Relaxed structures from a DFT study of interstitial Ru in LiNbO3 (R3c)

They can include metastable forms and reference structures, such as a clean host or a free molecule. Learned potentials proposed many of the starting structures, and made any amorphous part.

A periodic cell (Li38Nb38O114Ru, charge +6, atomic moments summing to 1.9 μB), relaxed in r2SCAN:
191
Lattice="7.7065 10.3818 4.6279 12.8441 -1.4831 -4.6279 -5.1376 11.8649 -4.6279" pbc="T T T"
O 8.381 9.024 -7.744
O 6.12 10.582 -7.67
O 8.484 11.94 -7.674
Li 5.096 8.89 -6.968
Li 10.312 8.926 -6.969
Ru 7.714 13.379 -6.828
Nb 10.152 5.997 -6.342
Nb 7.723 10.199 -6.317
Nb 2.564 10.364 -6.251
Li 5.122 11.813 -6.331
Nb 10.439 14.939 -6.293
O 7.004 11.991 -5.507
O 9.212 13.469 -5.498
O 6.854 14.536 -5.52
O 12.137 3.038 -5.392
O 9.292 4.589 -5.375
O 6.819 5.767 -5.37
O 11.909 5.838 -5.37
O 4.46 7.503 -5.369
O 9.554 7.512 -5.394
O 11.812 9.055 -5.376
O -0.877 10.218 -5.365
O 4.302 10.282 -5.386
O 9.353 10.253 -5.381
O 1.928 11.944 -5.394
O 12.181 11.97 -5.391
O 4.257 13.382 -5.389
O 9.563 16.337 -5.382
O 11.845 17.877 -5.394
O 1.606 9.035 -5.335
O 6.723 9.003 -5.348
O 11.98 14.696 -5.337
Li 10.262 2.984 -4.756
Li 10.308 11.862 -4.667
Li 2.555 7.393 -4.62
Li 7.692 7.432 -4.575
Li 12.834 7.53 -4.64
Li 0.089 11.813 -4.644
Li 7.698 16.347 -4.635
Li 12.861 16.314 -4.576
Li 5.088 11.875 -4.234
Nb 12.705 4.639 -4.116
Nb -2.358 13.377 -4.097
Nb 7.698 4.54 -4.036
Nb 15.342 17.78 -4.034
Nb -0.004 8.91 -3.916
Nb 5.096 8.905 -3.901
Nb 10.275 8.916 -3.929
Nb 2.566 13.336 -3.939
Nb 12.857 13.326 -3.898
Nb 10.256 17.805 -3.936
Nb 7.718 13.336 -3.827
O 11.137 1.479 -3.052
O 5.828 1.555 -3.066
O 3.58 3.097 -3.051
O 8.707 3.054 -3.105
O 6.046 4.297 -3.068
O 3.223 6 -3.052
O 8.399 5.976 -3.055
O 11.263 7.547 -3.066
O -1.693 8.743 -3.056
O 8.588 8.707 -3.05
O 10.956 10.445 -3.06
O 0.664 10.469 -3.053
O 8.692 11.951 -3.063
O 0.9 13.168 -3.074
O 11.152 13.163 -3.084
O 16.309 13.165 -3.056
O -1.932 14.913 -3.057
O 3.243 14.899 -3.061
O 8.413 14.882 -3.067
O 0.971 16.43 -3.058
O 6.157 16.418 -3.084
O 11.282 16.445 -3.05
O 16.374 16.459 -3.065
O 3.468 17.61 -3.059
O 8.6 17.618 -3.061
O 13.74 17.646 -3.061
O 10.955 19.341 -3.067
O 8.744 -0.15 -3.02
O 13.634 2.921 -3.047
O 11.178 4.233 -3.039
O 13.509 5.947 -3.038
O 0.972 7.543 -3.033
O 6.121 7.561 -3.05
O 3.441 8.732 -3.03
O 13.717 8.696 -3.044
O 16.096 10.426 -3.043
O 5.802 10.461 -3.042
O -1.617 12.027 -3.032
O 3.562 12.011 -3.022
O 13.842 11.972 -3.029
O 6.032 13.172 -3.035
O 13.516 14.895 -3.045
Li 7.68 1.411 -2.398
Li -0.019 5.921 -2.442
Li 5.109 5.984 -2.366
Li 15.379 14.799 -2.379
Li 10.286 5.982 -2.289
Li 15.367 5.956 -2.35
Li 2.548 10.395 -2.308
Li 7.687 10.366 -2.309
Li 12.842 10.363 -2.315
Li 0.04 14.796 -2.293
Li 5.143 14.844 -2.325
Li 10.285 14.826 -2.311
Li 7.713 19.298 -2.309
Nb 5.251 3.028 -1.719
Nb 10.072 3.028 -1.72
Nb 0.011 2.998 -1.649
Nb 2.538 7.415 -1.6
Nb 7.722 7.449 -1.617
Nb 12.823 7.414 -1.611
Nb 0.005 11.878 -1.605
Nb 10.292 11.854 -1.605
Nb 15.402 11.858 -1.623
Nb 2.597 16.285 -1.63
Nb 7.705 16.334 -1.6
Nb 12.794 16.328 -1.631
Nb 5.148 20.789 -1.595
Nb 5.13 11.856 -1.538
O 6.875 2.802 -0.781
O 4.46 4.487 -0.759
O 11.811 6.046 -0.758
O 14.509 7.195 -0.75
O 17.221 8.878 -0.795
O 19.579 10.473 -0.795
O 9.609 13.403 -0.752
O 9.387 16.129 -0.751
O 1.654 20.599 -0.756
O 1.878 0.095 -0.696
O 4.22 1.61 -0.732
O 1.675 2.81 -0.737
O 9.575 4.478 -0.709
O 1.548 6.026 -0.693
O 6.695 6.046 -0.748
O 4.217 7.223 -0.744
O 9.373 7.215 -0.728
O 12.165 8.946 -0.709
O 1.863 8.951 -0.727
O 7.029 8.954 -0.73
O 4.13 10.494 -0.711
O 9.288 10.502 -0.738
O 14.446 10.499 -0.727
O 1.661 11.685 -0.715
O 6.821 11.69 -0.72
O 11.97 11.673 -0.742
O 17.123 11.71 -0.737
O 4.455 13.42 -0.726
O 14.741 13.401 -0.745
O 1.575 14.973 -0.729
O 6.716 14.97 -0.743
O 11.863 14.964 -0.729
O 4.247 16.152 -0.739
O 1.889 17.876 -0.749
O 7.04 17.878 -0.735
O 4.151 19.429 -0.731
Li 2.6 4.461 -0.135
Li 5.128 8.901 -0.062
Li 12.843 13.332 -0.054
Li 5.159 17.814 -0.053
Li 7.716 4.472 0.044
Li 15.321 8.84 -0.023
Li 10.261 8.903 0.006
Li 2.583 13.354 -0.01
Li 7.712 13.359 -0.019
Nb 17.916 10.206 0.366
Nb 5.179 5.875 0.601
Nb 10.303 5.959 0.733
Nb 2.55 10.376 0.713
Nb 7.726 10.385 0.713
Nb 12.837 10.38 0.693
Nb 5.14 14.849 0.703
Nb 10.28 14.831 0.694
O 3.41 5.731 1.527
O 5.829 7.438 1.55
O 10.973 7.482 1.607
O 3.555 8.991 1.559
O 8.729 9.029 1.585
O 13.891 9.047 1.572
O 6.036 10.178 1.565
O 11.186 10.22 1.602
O 8.398 11.933 1.572
O 6.142 13.482 1.559
O 8.596 14.647 1.565
O 5.807 16.404 1.575
Li 5.169 11.864 2.049
Li 7.769 7.406 2.246
Li 10.27 11.892 2.201
Nb 5.146 8.754 2.888
Li 7.716 10.362 4.502

A periodic cell (Li38Nb38O114Ru, charge +5, atomic moments summing to 2.8 μB), relaxed in r2SCAN:
191
Lattice="7.7065 10.3818 4.6279 12.8441 -1.4831 -4.6279 -5.1376 11.8649 -4.6279" pbc="T T T"
Ru 7.721 10.387 -9.101
O 8.415 9.01 -7.807
O 6.211 10.497 -7.798
O 8.564 11.627 -7.799
Li 5.127 8.901 -6.958
Li 7.73 13.356 -6.962
Li 10.313 8.906 -6.537
Nb 10.294 5.944 -6.225
Nb 2.568 10.36 -6.226
Nb 10.251 14.849 -6.216
Nb 7.7 10.386 -6.133
O 9.275 4.596 -5.356
O 6.81 5.744 -5.365
O 11.95 5.753 -5.352
O 4.454 7.481 -5.367
O 6.718 8.999 -5.374
O 4.253 10.203 -5.377
O 1.893 11.929 -5.362
O 6.996 11.922 -5.365
O 12.165 11.92 -5.37
O 4.132 13.472 -5.363
O 9.263 13.453 -5.384
O 6.813 14.646 -5.365
O 11.946 14.636 -5.356
O 12.155 2.993 -5.349
O 9.601 7.492 -5.345
O 1.536 9.039 -5.348
O 11.845 9.036 -5.326
O -1.027 10.234 -5.33
O 9.383 10.21 -5.335
O 9.598 16.377 -5.336
O 11.884 17.927 -5.345
Li 10.278 3.017 -4.654
Li 0.031 11.813 -4.696
Li 2.566 7.425 -4.615
Li 7.711 7.4 -4.615
Li 12.842 7.414 -4.619
Li 5.122 11.867 -4.601
Li 10.279 11.88 -4.616
Li 7.72 16.31 -4.611
Li 12.796 16.287 -4.648
Nb 10.138 0.102 -4.012
Li -2.558 10.34 -4.011
Nb -2.393 13.411 -4.003
Nb 15.368 17.617 -4.025
Nb 12.852 4.45 -3.906
Nb 7.731 4.454 -3.927
Nb -0.005 8.889 -3.917
Nb 5.113 8.892 -3.906
Nb 2.534 13.313 -3.935
Nb 7.713 13.367 -3.902
Nb 12.821 13.375 -3.931
Nb 10.274 17.803 -3.902
Nb 10.281 8.885 -3.842
O 10.982 1.515 -3.056
O 8.702 3.072 -3.069
O 13.863 3.076 -3.053
O 11.166 4.249 -3.057
O -1.741 8.811 -3.052
O 5.804 10.441 -3.056
O 16.092 10.435 -3.056
O 0.658 10.454 -3.065
O -1.68 11.9 -3.055
O 8.704 11.995 -3.053
O 0.853 13.167 -3.067
O 6.03 13.164 -3.053
O 3.245 14.891 -3.052
O 13.532 14.899 -3.062
O 11.286 16.441 -3.051
O 3.475 17.623 -3.052
O 13.749 17.65 -3.055
O 8.595 -0.152 -3.03
O 5.809 1.538 -3.048
O 3.552 3.094 -3.045
O 6.019 4.266 -3.041
O 3.244 6.003 -3.04
O 8.379 5.984 -3.044
O 13.527 5.982 -3.037
O 6.124 7.539 -3.049
O 11.27 7.517 -3.015
O 0.958 7.552 -3.024
O 3.437 8.715 -3.049
O 8.59 8.724 -3.025
O 13.735 8.714 -3.037
O 10.961 10.442 -3.025
O 3.541 11.995 -3.037
O 13.847 11.985 -3.046
O 11.172 13.176 -3.045
O 16.319 13.171 -3.039
O -1.853 14.864 -3.012
O 8.392 14.901 -3.037
O 0.994 16.443 -3.045
O 6.129 16.417 -3.047
O 16.387 16.431 -3.038
O 8.611 17.614 -3.029
O 10.953 19.366 -3.044
Li 10.274 5.92 -2.351
Li 7.673 1.505 -2.281
Li 15.375 5.909 -2.315
Li -0.001 5.974 -2.306
Li 5.14 5.962 -2.305
Li 2.557 10.368 -2.324
Li 7.699 10.39 -2.321
Li 12.823 10.376 -2.313
Li 0.026 14.848 -2.267
Li 5.159 14.795 -2.301
Li 10.273 14.843 -2.325
Li 15.407 14.811 -2.28
Li 7.774 19.237 -2.322
Nb 5.163 3.034 -1.656
Nb 0.081 3.081 -1.715
Nb 17.85 7.422 -1.711
Nb 15.346 11.874 -1.665
Nb 2.608 16.237 -1.666
Nb 10.299 2.904 -1.641
Nb 2.568 7.416 -1.588
Nb 7.686 7.413 -1.598
Nb 12.853 7.397 -1.585
Nb -0.017 11.862 -1.617
Nb 5.127 11.865 -1.613
Nb 10.27 11.878 -1.601
Nb 7.706 16.317 -1.59
Nb 12.855 16.34 -1.617
O 4.121 1.564 -0.767
O 9.571 4.478 -0.753
O 9.273 10.51 -0.752
O 17.133 11.674 -0.771
O 1.878 17.895 -0.788
O 1.725 -0.016 -0.709
O 1.67 2.76 -0.716
O 6.79 2.781 -0.735
O 4.436 4.493 -0.713
O 6.684 6.048 -0.732
O 11.861 6.022 -0.74
O 1.552 6.053 -0.741
O 4.232 7.239 -0.707
O 9.375 7.212 -0.742
O 14.541 7.218 -0.732
O 12.169 8.945 -0.725
O 1.876 8.963 -0.73
O 7.009 8.956 -0.74
O 17.31 8.957 -0.726
O 4.133 10.511 -0.735
O 14.433 10.504 -0.72
O 1.66 11.693 -0.73
O 6.815 11.684 -0.745
O 11.954 11.682 -0.736
O 4.472 13.419 -0.729
O 9.593 13.424 -0.73
O 14.743 13.396 -0.738
O 1.581 14.965 -0.734
O 6.718 14.959 -0.709
O 11.86 14.959 -0.726
O 4.239 16.145 -0.723
O 9.381 16.152 -0.72
O 7.018 17.876 -0.736
O 4.157 19.47 -0.726
O 1.729 20.762 -0.733
Li 10.246 8.894 -0.243
Li 5.138 8.915 -0.058
Li 7.713 13.342 -0.063
Li 7.655 4.438 -0.03
Li 2.549 4.502 0.016
Li 15.378 8.861 0.005
Li 12.852 13.332 -0.022
Li 2.586 13.363 -0.013
Li 5.165 17.782 -0.026
Nb 10.235 5.788 0.604
Nb 5.136 5.937 0.724
Nb 2.518 10.421 0.668
Nb 7.68 10.41 0.674
Nb 12.859 10.389 0.692
Nb 5.148 14.833 0.719
Nb 10.343 14.854 0.659
O 11.027 7.409 1.519
O 8.68 8.991 1.525
O 3.458 5.74 1.597
O 5.83 7.481 1.616
O 3.545 9.019 1.589
O 13.832 9.029 1.594
O 6.021 10.215 1.563
O 11.144 10.229 1.581
O 8.4 11.92 1.565
O 6.132 13.459 1.617
O 8.61 14.668 1.593
O 5.815 16.401 1.581
Li 7.698 7.392 2.215
Li 5.115 11.866 2.215
Li 10.279 11.883 2.219
Nb 10.334 8.731 2.692
O 6.843 11.848 3.892

A periodic cell (Li38Nb38O114Ru, charge +2), relaxed in r2SCAN:
191
Lattice="7.7065 10.3818 4.6279 12.8441 -1.4831 -4.6279 -5.1376 11.8649 -4.6279" pbc="T T T"
Li 7.71 10.374 -9.238
O 8.394 8.955 -7.671
O 6.131 10.501 -7.678
O 8.605 11.693 -7.667
Li 5.151 8.897 -6.95
Li 10.271 8.898 -6.929
Li 7.699 13.352 -6.928
Nb 7.728 10.41 -6.254
Nb 10.287 5.917 -6.232
Nb 2.575 10.408 -6.225
Nb 10.265 14.821 -6.222
O 12.169 3.026 -5.364
O 6.837 5.747 -5.355
O 11.98 5.752 -5.373
O 4.472 7.47 -5.37
O 9.61 7.464 -5.355
O 1.574 9.035 -5.371
O 6.717 9.017 -5.362
O 11.843 9.03 -5.368
O -0.889 10.208 -5.364
O 4.253 10.222 -5.361
O 9.382 10.2 -5.353
O 1.884 11.944 -5.355
O 7.021 11.919 -5.357
O 12.152 11.928 -5.361
O 4.144 13.479 -5.357
O 9.283 13.468 -5.355
O 6.822 14.642 -5.362
O 11.952 14.663 -5.375
O 9.298 4.564 -5.35
O 9.605 16.367 -5.315
O 11.852 17.931 -5.315
Li 2.572 7.417 -4.927
Li 12.787 7.441 -4.67
Li 10.278 2.953 -4.623
Li 7.733 7.401 -4.634
Li 0.004 11.895 -4.634
Li 5.132 11.882 -4.62
Li 10.27 11.866 -4.61
Li 7.713 16.314 -4.627
Li 12.846 16.319 -4.625
Nb 12.859 4.408 -3.972
Nb 5.219 8.913 -3.98
Nb -0.053 8.962 -3.981
Nb 10.272 -0.004 -3.92
Nb 7.716 4.444 -3.917
Nb 10.284 8.883 -3.929
Nb 7.699 13.348 -3.906
Nb -2.558 13.362 -3.93
Nb 2.572 13.36 -3.919
Nb 12.848 13.352 -3.92
Nb 15.419 17.786 -3.905
Nb 10.278 17.798 -3.837
O 10.96 1.54 -3.054
O 11.213 4.274 -3.051
O 3.309 5.969 -3.115
O 13.64 6.006 -3.053
O 0.945 7.499 -3.113
O 11.297 7.522 -3.063
O 8.6 8.715 -3.052
O 3.454 8.781 -3.113
O -1.569 11.989 -3.051
O 13.842 11.983 -3.058
O 11.17 13.168 -3.051
O -1.884 14.918 -3.063
O 0.969 16.47 -3.05
O 3.462 17.617 -3.055
O 8.594 -0.176 -3.049
O 5.824 1.554 -3.036
O 3.557 3.086 -3.047
O 8.72 3.087 -3.049
O 13.838 3.084 -3.044
O 6.037 4.268 -3.043
O 8.393 5.992 -3.042
O 6.117 7.541 -3.044
O -1.673 8.726 -3.046
O 13.738 8.723 -3.044
O 0.689 10.425 -3.044
O 5.826 10.433 -3.044
O 10.965 10.431 -3.04
O 16.083 10.397 -3.048
O 3.565 11.993 -3.045
O 8.699 11.982 -3.045
O 0.894 13.17 -3.042
O 6.021 13.163 -3.035
O 16.297 13.153 -3.048
O 3.246 14.906 -3.048
O 8.383 14.887 -3.04
O 13.535 14.891 -3.047
O 6.133 16.428 -3.048
O 11.265 16.422 -3.008
O 16.419 16.427 -3.036
O 8.592 17.629 -3.009
O 13.743 17.611 -3.041
O 10.976 19.34 -3.007
Li 7.715 1.496 -2.308
Li -0.038 5.907 -2.341
Li 5.178 5.912 -2.341
Li 10.295 5.925 -2.316
Li 2.573 10.432 -2.34
Li 7.712 10.387 -2.301
Li 12.854 10.389 -2.3
Li 0.002 14.849 -2.315
Li 5.128 14.829 -2.307
Li 10.271 14.821 -2.322
Li 15.424 14.821 -2.308
Li 7.704 19.29 -2.323
Nb 2.568 7.417 -2.011
Li 15.407 5.939 -1.822
Nb -0.007 2.938 -1.618
Nb 5.149 2.981 -1.606
Nb 10.286 2.965 -1.606
Nb 7.736 7.424 -1.62
Nb 12.845 7.434 -1.593
Nb 18 7.407 -1.595
Nb 10.292 11.833 -1.626
Nb -0.019 11.885 -1.62
Nb 5.122 11.866 -1.606
Nb 15.41 11.859 -1.604
Nb 2.568 16.321 -1.605
Nb 7.684 16.303 -1.597
Nb 12.867 16.297 -1.597
Nb 5.104 20.765 -1.627
O 1.64 6.009 -0.764
O 4.252 7.311 -0.764
O 1.819 8.923 -0.761
O 1.891 0.056 -0.725
O 4.147 1.623 -0.727
O 1.673 2.773 -0.74
O 6.815 2.805 -0.722
O 4.447 4.533 -0.748
O 9.609 4.517 -0.747
O 6.711 6.06 -0.735
O 11.863 6.052 -0.747
O 9.395 7.246 -0.731
O 14.511 7.235 -0.685
O 17.293 8.948 -0.748
O 7.038 8.96 -0.741
O 12.162 8.96 -0.728
O 4.128 10.482 -0.749
O 9.283 10.505 -0.726
O 14.41 10.501 -0.735
O 19.559 10.488 -0.733
O 1.676 11.677 -0.735
O 6.799 11.677 -0.727
O 11.953 11.691 -0.73
O 17.092 11.671 -0.744
O 4.442 13.397 -0.722
O 9.589 13.405 -0.736
O 14.741 13.404 -0.727
O 6.698 14.937 -0.726
O 11.865 14.936 -0.736
O 1.565 14.958 -0.746
O 4.24 16.129 -0.726
O 9.375 16.125 -0.743
O 1.892 17.866 -0.735
O 7.006 17.852 -0.735
O 4.15 19.4 -0.73
O 1.679 20.584 -0.728
Li 2.584 4.388 -0.045
Li 7.723 4.457 0.003
Li 5.186 8.941 -0.045
Li 10.282 8.905 0.017
Li 15.414 8.899 0.001
Li 7.684 13.335 -0.005
Li 12.861 13.346 0.009
Li 2.558 13.358 0.003
Li 5.13 17.784 0.01
Ru 2.571 7.414 0.449
Nb 10.248 14.754 0.649
Nb 10.281 5.928 0.708
Nb 5.172 5.962 0.655
Nb 2.53 10.395 0.656
Nb 7.689 10.382 0.698
Nb 12.852 10.39 0.722
Nb 5.129 14.826 0.711
O 3.397 5.839 1.568
O 5.827 7.473 1.585
O 10.961 7.473 1.577
O 3.523 8.918 1.568
O 8.692 9.02 1.588
O 13.842 9.028 1.588
O 6.005 10.187 1.565
O 11.169 10.207 1.584
O 8.385 11.924 1.576
O 6.13 13.465 1.586
O 8.608 14.66 1.582
O 5.817 16.369 1.585
Li 7.711 7.404 2.328
Li 5.127 11.853 2.316
Li 10.279 11.86 2.326

A periodic cell (Li16Nb16O48Ru, charge +4, atomic moments summing to 1.9 μB), relaxed in r2SCAN:
81
Lattice="-5.1376 -8.8986 0 -10.2753 0 0 -5.1376 -2.9662 -9.2559" pbc="T T T"
Li -12.879 -7.359 -9.234
Li -15.366 -2.973 -9.249
Li -10.317 -3.01 -9.246
Li -7.704 -7.414 -8.71
Nb -17.971 -10.375 -8.496
Nb -12.851 -10.378 -8.515
Nb -15.429 -5.91 -8.499
Nb -10.284 -5.946 -8.501
O -9.405 -10.548 -7.695
O -14.424 -7.304 -7.695
O -9.588 -4.385 -7.688
O -14.532 -10.533 -7.624
O -12.145 -8.856 -7.616
O -17.332 -8.839 -7.58
O -9.273 -7.268 -7.579
O -11.948 -6.131 -7.634
O -6.8 -6.137 -7.576
O -14.757 -4.38 -7.642
O -6.753 -2.857 -7.613
O -11.852 -2.827 -7.632
Li -12.848 -4.45 -7.302
Li -10.222 -8.893 -6.922
Li -15.454 -8.84 -6.929
Li -7.741 -4.507 -6.924
Nb -12.825 -7.49 -6.259
Nb -10.225 -2.893 -6.26
Nb -5.233 -2.945 -6.258
Nb -7.717 -7.413 -6.1
O -13.623 -5.891 -5.388
O -11.216 -4.387 -5.387
O -13.73 -3.063 -5.38
O -16.098 -10.372 -5.285
O -10.972 -10.298 -5.33
O -13.858 -8.792 -5.327
O -8.73 -8.772 -5.269
O -16.309 -7.617 -5.268
O -11.223 -7.573 -5.285
O -8.379 -5.85 -5.276
O -6.106 -4.293 -5.291
O -8.593 -3.143 -5.317
Li -7.705 -10.311 -4.631
Li -10.23 -5.967 -4.625
Li -5.211 -5.953 -4.626
Li -7.711 -1.479 -4.553
Nb -12.845 -4.444 -4.384
Nb -10.318 -8.955 -3.893
Nb -15.343 -8.888 -3.898
Nb -7.754 -4.386 -3.892
O -11.973 -9.092 -3.001
O -6.816 -9.112 -3.013
O -14.733 -7.358 -2.972
O -9.632 -7.335 -3.013
O -11.933 -5.769 -2.97
O -6.696 -5.79 -3.01
O -9.395 -4.62 -2.978
O -4.188 -4.592 -2.967
O -12.178 -2.985 -2.971
O -7.035 -2.89 -2.998
O -9.276 -1.362 -2.995
O -4.164 -1.357 -2.968
Li -7.718 -7.412 -2.444
Li -12.855 -7.48 -2.278
Li -10.23 -2.941 -2.3
Li -5.202 -2.918 -2.289
Ru -12.859 -4.447 -1.824
Nb -10.192 -6.043 -1.615
Nb -5.302 -5.956 -1.614
Nb -7.716 -1.482 -1.555
Nb -2.525 -1.332 -1.621
O -13.691 -5.937 -0.761
O -11.152 -4.426 -0.759
O -3.453 -2.982 -0.761
O -13.503 -8.801 -0.702
O -8.434 -8.822 -0.669
O -11.265 -7.273 -0.679
O -6.143 -7.34 -0.676
O -8.576 -6.093 -0.671
O -5.823 -4.418 -0.67
O -8.754 -2.839 -0.703
O -11.204 -1.662 -0.673
O -6.024 -1.709 -0.699

A periodic cell (Li16Nb16O48Ru, charge +1, atomic moments summing to 0.9 μB), relaxed in r2SCAN:
81
Lattice="-5.1376 -8.8986 0 -10.2753 0 0 -5.1376 -2.9662 -9.2559" pbc="T T T"
Nb -15.367 -5.952 -8.684
Li -10.238 -2.975 -8.74
Nb -17.959 -10.428 -8.565
Nb -12.842 -10.384 -8.527
Nb -10.254 -5.939 -8.508
O -9.366 -10.575 -7.668
O -17.269 -8.867 -7.692
O -12.162 -8.856 -7.665
O -14.401 -7.31 -7.678
O -9.257 -7.31 -7.673
O -11.955 -6.112 -7.699
O -6.8 -6.109 -7.674
O -6.723 -2.874 -7.7
O -14.5 -10.589 -7.588
O -14.741 -4.425 -7.634
O -9.585 -4.413 -7.577
O -11.827 -2.855 -7.6
Li -10.258 -8.91 -7.213
Li -15.41 -8.929 -6.944
Li -12.808 -4.468 -6.949
Li -7.69 -4.447 -6.942
Nb -12.932 -7.41 -6.278
Nb -7.59 -7.348 -6.338
Nb -5.067 -3.055 -6.325
Nb -10.278 -2.974 -6.123
O -11.023 -10.338 -5.431
O -8.636 -8.795 -5.398
O -16.263 -7.607 -5.352
O -11.152 -7.541 -5.436
O -13.531 -5.875 -5.352
O -16.109 -10.326 -5.294
O -13.829 -8.775 -5.336
O -8.354 -5.899 -5.325
O -11.265 -4.361 -5.302
O -6.132 -4.296 -5.307
O -13.73 -3.155 -5.334
O -8.602 -3.144 -5.282
Li -10.248 -5.917 -4.653
Li -12.824 -1.502 -4.662
Li -7.739 -1.509 -4.66
Li -5.122 -5.936 -4.579
Nb -10.253 -8.924 -4.355
Nb -7.645 -4.485 -3.95
Nb -15.436 -8.885 -3.891
Nb -12.844 -4.479 -3.9
O -11.976 -8.96 -3.076
O -4.218 -1.449 -3.069
O -6.843 -9.073 -3.014
O -14.738 -7.361 -3.016
O -9.569 -7.422 -3.027
O -11.859 -5.835 -3.016
O -6.683 -5.827 -3.009
O -9.372 -4.659 -3.023
O -4.238 -4.668 -3.023
O -12.164 -2.923 -3.025
O -7.02 -2.909 -2.982
O -9.278 -1.343 -3.031
Li -10.23 -2.956 -2.366
Li -12.897 -7.363 -2.315
Li -7.662 -7.398 -2.345
Li -5.139 -3.068 -2.337
Ru -10.319 -8.946 -1.855
Nb -10.2 -5.902 -1.683
Nb -2.617 -1.537 -1.654
Nb -7.644 -1.421 -1.712
Nb -5.14 -5.947 -1.572
O -8.548 -8.857 -0.709
O -13.515 -8.849 -0.701
O -11.209 -7.42 -0.732
O -6.15 -7.325 -0.719
O -13.722 -6.137 -0.719
O -8.592 -6.125 -0.705
O -10.955 -4.43 -0.716
O -5.81 -4.397 -0.707
O -3.56 -2.876 -0.718
O -8.695 -2.772 -0.717
O -11.233 -1.668 -0.721
O -5.934 -1.605 -0.666
Li -15.413 -8.912 -0.045
Li -12.832 -4.479 -0.014
Li -7.685 -4.408 -0.034
